Relaxed structures: SnMgSeTe

Superlattices of SnMgSeTe and PbMgSeTe were built with (0001) interfaces. Each has n planes of Sn and then n of Pb, and n was varied. Indices refer to the conventional cell of the ordered crystal (P63mc). Each stands free: its atoms and lattice relaxed, so the two kinds of layer share one in-plane lattice. The two pure crystals are given unstrained, in the same structure.

SnMgSeTe (P63mc), relaxed in HSE06 (VASP):
{"group": "P6_3mc", "cell": {"a": 4.239, "c": 16.293}, "sites": [["Mg", "2b", "1/3", "2/3", 0.3943], ["Se", "2b", "1/3", "2/3", 0.851], ["Sn", "2b", "1/3", "2/3", 0.1785], ["Te", "2b", "1/3", "2/3", 0.5763]]}

SnMgSeTe (P63mc), relaxed in PBEsol (VASP):
{"group": "P6_3mc", "cell": {"a": 4.206, "c": 15.957}, "sites": [["Mg", "2b", "1/3", "2/3", 0.3955], ["Se", "2b", "1/3", "2/3", 0.8448], ["Sn", "2b", "1/3", "2/3", 0.1829], ["Te", "2b", "1/3", "2/3", 0.5769]]}

SnMgSeTe (P63mc), relaxed in r2SCAN (VASP):
{"group": "P6_3mc", "cell": {"a": 4.244, "c": 16.359}, "sites": [["Mg", "2b", "1/3", "2/3", 0.3941], ["Se", "2b", "1/3", "2/3", 0.8526], ["Sn", "2b", "1/3", "2/3", 0.1777], ["Te", "2b", "1/3", "2/3", 0.5756]]}

SnMgSeTe (P63mc), relaxed in SG4 (VASP):
{"group": "P6_3mc", "cell": {"a": 4.183, "c": 15.916}, "sites": [["Mg", "2b", "1/3", "2/3", 0.396], ["Se", "2b", "1/3", "2/3", 0.8431], ["Sn", "2b", "1/3", "2/3", 0.1841], ["Te", "2b", "1/3", "2/3", 0.5768]]}

SnPbMg2Se2Te2 (P3m1), 1 + 1 superlattice, relaxed in PBEsol (VASP):
{"group": "P3m1", "cell": {"a": 4.223, "c": 16.014}, "sites": [["Mg", "1b", "1/3", "2/3", 0.3986], ["Mg", "1c", "2/3", "1/3", 0.8942], ["Pb", "1b", "1/3", "2/3", 0.1827], ["Se", "1b", "1/3", "2/3", 0.8427], ["Se", "1c", "2/3", "1/3", 0.3465], ["Sn", "1c", "2/3", "1/3", 0.6836], ["Te", "1b", "1/3", "2/3", 0.5782], ["Te", "1c", "2/3", "1/3", 0.0734]]}

SnPbMg2Se2Te2 (P3m1), 1 + 1 superlattice, relaxed in r2SCAN (VASP):
{"group": "P3m1", "cell": {"a": 4.259, "c": 16.342}, "sites": [["Mg", "1b", "1/3", "2/3", 0.3977], ["Mg", "1c", "2/3", "1/3", 0.8935], ["Pb", "1b", "1/3", "2/3", 0.1787], ["Se", "1b", "1/3", "2/3", 0.8492], ["Se", "1c", "2/3", "1/3", 0.3524], ["Sn", "1c", "2/3", "1/3", 0.6793], ["Te", "1b", "1/3", "2/3", 0.5769], ["Te", "1c", "2/3", "1/3", 0.0723]]}

SnPbMg2Se2Te2 (P3m1), 1 + 1 superlattice, relaxed in SG4 (VASP):
{"group": "P3m1", "cell": {"a": 4.204, "c": 15.984}, "sites": [["Mg", "1b", "1/3", "2/3", 0.3993], ["Mg", "1c", "2/3", "1/3", 0.8944], ["Pb", "1b", "1/3", "2/3", 0.1835], ["Se", "1b", "1/3", "2/3", 0.8412], ["Se", "1c", "2/3", "1/3", 0.3455], ["Sn", "1c", "2/3", "1/3", 0.6848], ["Te", "1b", "1/3", "2/3", 0.5783], ["Te", "1c", "2/3", "1/3", 0.073]]}

SnPbMg2Se2Te2 (P3m1), 2 + 2 superlattice, relaxed in HSE06 (VASP):
{"group": "P3m1", "cell": {"a": 4.257, "c": 32.617}, "sites": [["Mg", "1b", "1/3", "2/3", 0.1978], ["Mg", "1b", "1/3", "2/3", 0.6978], ["Mg", "1c", "2/3", "1/3", 0.4501], ["Mg", "1c", "2/3", "1/3", 0.9455], ["Pb", "1b", "1/3", "2/3", 0.0881], ["Pb", "1c", "2/3", "1/3", 0.3404], ["Se", "1b", "1/3", "2/3", 0.4271], ["Se", "1b", "1/3", "2/3", 0.9229], ["Se", "1c", "2/3", "1/3", 0.1748], ["Se", "1c", "2/3", "1/3", 0.6752], ["Sn", "1b", "1/3", "2/3", 0.5911], ["Sn", "1c", "2/3", "1/3", 0.8388], ["Te", "1b", "1/3", "2/3", 0.2875], ["Te", "1b", "1/3", "2/3", 0.7877], ["Te", "1c", "2/3", "1/3", 0.0352], ["Te", "1c", "2/3", "1/3", 0.54]]}

SnPbMg2Se2Te2 (P3m1), 2 + 2 superlattice, relaxed in PBEsol (VASP):
{"group": "P3m1", "cell": {"a": 4.223, "c": 32.027}, "sites": [["Mg", "1b", "1/3", "2/3", 0.1983], ["Mg", "1b", "1/3", "2/3", 0.6982], ["Mg", "1c", "2/3", "1/3", 0.4504], ["Mg", "1c", "2/3", "1/3", 0.9461], ["Pb", "1b", "1/3", "2/3", 0.0903], ["Pb", "1c", "2/3", "1/3", 0.3424], ["Se", "1b", "1/3", "2/3", 0.4243], ["Se", "1b", "1/3", "2/3", 0.9203], ["Se", "1c", "2/3", "1/3", 0.1721], ["Se", "1c", "2/3", "1/3", 0.6725], ["Sn", "1b", "1/3", "2/3", 0.5928], ["Sn", "1c", "2/3", "1/3", 0.8407], ["Te", "1b", "1/3", "2/3", 0.2878], ["Te", "1b", "1/3", "2/3", 0.788], ["Te", "1c", "2/3", "1/3", 0.0356], ["Te", "1c", "2/3", "1/3", 0.5401]]}

SnPbMg2Se2Te2 (P3m1), 2 + 2 superlattice, relaxed in r2SCAN (VASP):
{"group": "P3m1", "cell": {"a": 4.259, "c": 32.682}, "sites": [["Mg", "1b", "1/3", "2/3", 0.1978], ["Mg", "1b", "1/3", "2/3", 0.6977], ["Mg", "1c", "2/3", "1/3", 0.4499], ["Mg", "1c", "2/3", "1/3", 0.9457], ["Pb", "1b", "1/3", "2/3", 0.0883], ["Pb", "1c", "2/3", "1/3", 0.3404], ["Se", "1b", "1/3", "2/3", 0.4273], ["Se", "1b", "1/3", "2/3", 0.9236], ["Se", "1c", "2/3", "1/3", 0.1751], ["Se", "1c", "2/3", "1/3", 0.6757], ["Sn", "1b", "1/3", "2/3", 0.5907], ["Sn", "1c", "2/3", "1/3", 0.8386], ["Te", "1b", "1/3", "2/3", 0.2872], ["Te", "1b", "1/3", "2/3", 0.7874], ["Te", "1c", "2/3", "1/3", 0.0351], ["Te", "1c", "2/3", "1/3", 0.5395]]}

SnPbMg2Se2Te2 (P3m1), 2 + 2 superlattice, relaxed in SG4 (VASP):
{"group": "P3m1", "cell": {"a": 4.204, "c": 31.966}, "sites": [["Mg", "1b", "1/3", "2/3", 0.1984], ["Mg", "1b", "1/3", "2/3", 0.6984], ["Mg", "1c", "2/3", "1/3", 0.4508], ["Mg", "1c", "2/3", "1/3", 0.9461], ["Pb", "1b", "1/3", "2/3", 0.0906], ["Pb", "1c", "2/3", "1/3", 0.3429], ["Se", "1b", "1/3", "2/3", 0.4239], ["Se", "1b", "1/3", "2/3", 0.9195], ["Se", "1c", "2/3", "1/3", 0.1715], ["Se", "1c", "2/3", "1/3", 0.6718], ["Sn", "1b", "1/3", "2/3", 0.5935], ["Sn", "1c", "2/3", "1/3", 0.8413], ["Te", "1b", "1/3", "2/3", 0.2877], ["Te", "1b", "1/3", "2/3", 0.788], ["Te", "1c", "2/3", "1/3", 0.0354], ["Te", "1c", "2/3", "1/3", 0.5403]]}

PbMgSeTe (P63mc), relaxed in PBEsol (VASP):
{"group": "P6_3mc", "cell": {"a": 4.241, "c": 16.073}, "sites": [["Mg", "2b", "1/3", "2/3", 0.3973], ["Pb", "2b", "1/3", "2/3", 0.1834], ["Se", "2b", "1/3", "2/3", 0.8445], ["Te", "2b", "1/3", "2/3", 0.5747]]}

PbMgSeTe (P63mc), relaxed in r2SCAN (VASP):
{"group": "P6_3mc", "cell": {"a": 4.275, "c": 16.351}, "sites": [["Mg", "2b", "1/3", "2/3", 0.3969], ["Pb", "2b", "1/3", "2/3", 0.18], ["Se", "2b", "1/3", "2/3", 0.8495], ["Te", "2b", "1/3", "2/3", 0.5736]]}

PbMgSeTe (P63mc), relaxed in SG4 (VASP):
{"group": "P6_3mc", "cell": {"a": 4.224, "c": 16.053}, "sites": [["Mg", "2b", "1/3", "2/3", 0.3977], ["Pb", "2b", "1/3", "2/3", 0.1842], ["Se", "2b", "1/3", "2/3", 0.8435], ["Te", "2b", "1/3", "2/3", 0.5746]]}
